Relaxed structures: Ag2ZnSnS3Te

Shear strain was applied to Ag2ZnSnS3Te between [100] and [010]. The strain is the decrease of the right angle between them, in hundredths of a radian. Indices refer to the conventional cell of the ordered crystal (Cm). Only the atoms relaxed in the strained cells.

Ag2ZnSnS3Te (Cm), relaxed in PBEsol (VASP):
{"group": "Cm", "cell": {"a": 8.144, "b": 7.8, "c": 7.306, "beta": 123.83}, "sites": [["Ag", "4b", 0.4985, 0.2895, 0.9987], ["S", "2a", 0.1615, 0, 0.3095], ["S", "4b", 0.1308, 0.2545, 0.7663], ["Sn", "2a", 0.0186, 0, 0.5267], ["Te", "2a", 0.1134, 0.5, 0.2609], ["Zn", "2a", 0.006, 0.5, 0.542]]}

Ag2ZnSnS3Te (Cm), relaxed in SG4 (VASP):
{"group": "Cm", "cell": {"a": 8.126, "b": 7.768, "c": 7.315, "beta": 123.72}, "sites": [["Ag", "4b", 0.0007, 0.2078, 0.0016], ["S", "2a", 0.3504, 0.5, 0.6883], ["S", "4b", 0.365, 0.254, 0.2341], ["Sn", "2a", 0.491, 0, 0.4738], ["Te", "2a", 0.3523, 0, 0.7402], ["Zn", "2a", 0.4642, 0.5, 0.4574]]}

Ag2ZnSnS3Te (Cm), +1.5% shear strain between [100] and [010], relaxed in HSE06 (VASP):
8
Lattice="4.0721 -3.9127 -0.0028 4.131 3.9744 -0.0028 -4.1008 -0.0308 6.2248" pbc="T T T"
Ag 4.092 -2.2 0.006
Ag 4.127 2.261 0.005
Te 3.984 0.032 1.68
S 0.011 -0.001 1.954
Sn -2.007 -0.015 3.282
Zn 1.906 0.015 3.362
S 2.024 -1.953 4.71
S 2.056 1.982 4.708

Ag2ZnSnS3Te (Cm), +1.5% shear strain between [100] and [010], relaxed in PBEsol (VASP):
8
Lattice="4.0429 -3.8692 0 4.1014 3.9303 -0.0001 -4.0673 -0.0305 6.0692" pbc="T T T"
Te 3.934 0.032 1.583
S 0.057 -0.001 1.878
Sn -1.991 -0.013 3.197
Zn 1.917 0.014 3.289
S 2.037 1.93 4.648
S 2.005 -1.9 4.653
Ag -0.019 -2.259 6.063
Ag 0.016 2.258 6.06

Ag2ZnSnS3Te (Cm), +1.5% shear strain between [100] and [010], relaxed in r2SCAN (VASP):
8
Lattice="4.0516 -3.8887 -0.0025 4.1103 3.9501 -0.0026 -4.0798 -0.0307 6.2092" pbc="T T T"
Ag 4.06 -2.254 0.002
Ag 4.097 2.318 -0.001
Te 3.953 0.033 1.638
S 0.038 0 1.963
Sn -2.003 -0.015 3.272
Zn 1.923 0.012 3.358
S 2.007 -1.923 4.716
S 2.038 1.951 4.711

Ag2ZnSnS3Te (Cm), +1.5% shear strain between [100] and [010], relaxed in SG4 (VASP):
8
Lattice="4.0339 -3.8539 -0.0014 4.0923 3.9148 -0.0014 -4.0603 -0.0304 6.0842" pbc="T T T"
Te 3.919 0.031 1.579
S 0.052 -0.002 1.896
Sn -1.998 -0.013 3.202
Zn 1.914 0.015 3.299
S 2.002 -1.895 4.661
S 2.034 1.926 4.656
Ag -0.015 -2.271 6.074
Ag 0.019 2.268 6.072

Ag2ZnSnS3Te (Cm), +3% shear strain between [100] and [010], relaxed in HSE06 (VASP):
8
Lattice="4.0427 -3.8818 -0.0027 4.1605 4.0053 -0.0028 -4.1008 -0.0617 6.2248" pbc="T T T"
Ag 4.073 -2.168 0.009
Ag 4.143 2.292 0.002
Te 3.985 0.065 1.68
S 0.013 -0.002 1.953
Sn -2.005 -0.03 3.281
Zn 1.907 0.029 3.362
S 2.007 -1.939 4.711
S 2.071 1.997 4.707

Ag2ZnSnS3Te (Cm), +3% shear strain between [100] and [010], relaxed in PBEsol (VASP):
8
Lattice="4.0136 -3.8387 0 4.1306 3.9609 -0.0001 -4.0673 -0.061 6.0692" pbc="T T T"
Te 3.934 0.063 1.583
S 0.057 -0.003 1.879
Sn -1.991 -0.027 3.196
Zn 1.917 0.028 3.29
S 2.052 1.945 4.646
S 1.989 -1.885 4.655
Ag -0.037 -2.259 6.064
Ag 0.034 2.257 6.059

Ag2ZnSnS3Te (Cm), +3% shear strain between [100] and [010], relaxed in r2SCAN (VASP):
8
Lattice="4.0223 -3.858 -0.0025 4.1396 3.9808 -0.0026 -4.0798 -0.0613 6.2092" pbc="T T T"
Ag 4.044 -2.222 0.002
Ag 4.118 2.348 -0.001
Te 3.951 0.065 1.638
S 0.037 0 1.962
Sn -2.005 -0.029 3.272
Zn 1.92 0.025 3.358
S 1.993 -1.909 4.718
S 2.055 1.965 4.709

Ag2ZnSnS3Te (Cm), +3% shear strain between [100] and [010], relaxed in SG4 (VASP):
8
Lattice="4.0048 -3.8235 -0.0013 4.1215 3.9452 -0.0014 -4.0603 -0.0608 6.0842" pbc="T T T"
Te 3.92 0.063 1.579
S 0.052 -0.003 1.896
Sn -1.997 -0.026 3.201
Zn 1.914 0.029 3.3
S 1.985 -1.881 4.663
S 2.049 1.941 4.654
Ag -0.033 -2.271 6.076
Ag 0.036 2.268 6.07

Ag2ZnSnS3Te (Cm), +4.5% shear strain between [100] and [010], relaxed in HSE06 (VASP):
8
Lattice="4.0132 -3.8509 -0.0027 4.19 4.0362 -0.0028 -4.1008 -0.0925 6.2248" pbc="T T T"
Ag 4.055 -2.138 0.012
Ag 4.159 2.32 -0.002
Te 3.985 0.097 1.681
S 0.014 -0.006 1.953
Sn -2.004 -0.043 3.281
Zn 1.907 0.045 3.363
S 1.989 -1.923 4.713
S 2.088 2.013 4.706

Ag2ZnSnS3Te (Cm), +4.5% shear strain between [100] and [010], relaxed in PBEsol (VASP):
8
Lattice="3.9844 -3.8082 0 4.1599 3.9914 -0.0001 -4.0673 -0.0915 6.0692" pbc="T T T"
Te 3.934 0.095 1.583
S 0.057 -0.004 1.879
Sn -1.992 -0.041 3.196
Zn 1.917 0.042 3.29
S 2.068 1.96 4.643
S 1.974 -1.87 4.657
Ag -0.054 -2.26 6.065
Ag 0.051 2.257 6.057

Ag2ZnSnS3Te (Cm), +4.5% shear strain between [100] and [010], relaxed in r2SCAN (VASP):
8
Lattice="3.993 -3.8273 -0.0025 4.1689 4.0115 -0.0026 -4.0798 -0.092 6.2092" pbc="T T T"
Ag 4.024 -2.195 0.004
Ag 4.134 2.379 -0.003
Te 3.952 0.096 1.637
S 0.038 -0.002 1.964
Sn -2.004 -0.042 3.272
Zn 1.923 0.04 3.357
S 1.975 -1.894 4.72
S 2.07 1.981 4.707

Ag2ZnSnS3Te (Cm), +4.5% shear strain between [100] and [010], relaxed in SG4 (VASP):
8
Lattice="3.9756 -3.7931 -0.0013 4.1507 3.9756 -0.0014 -4.0603 -0.0912 6.0842" pbc="T T T"
Te 3.92 0.095 1.579
S 0.054 -0.002 1.896
Sn -1.996 -0.042 3.201
Zn 1.916 0.041 3.301
S 1.97 -1.868 4.665
S 2.063 1.955 4.651
Ag -0.052 -2.269 6.076
Ag 0.052 2.269 6.069
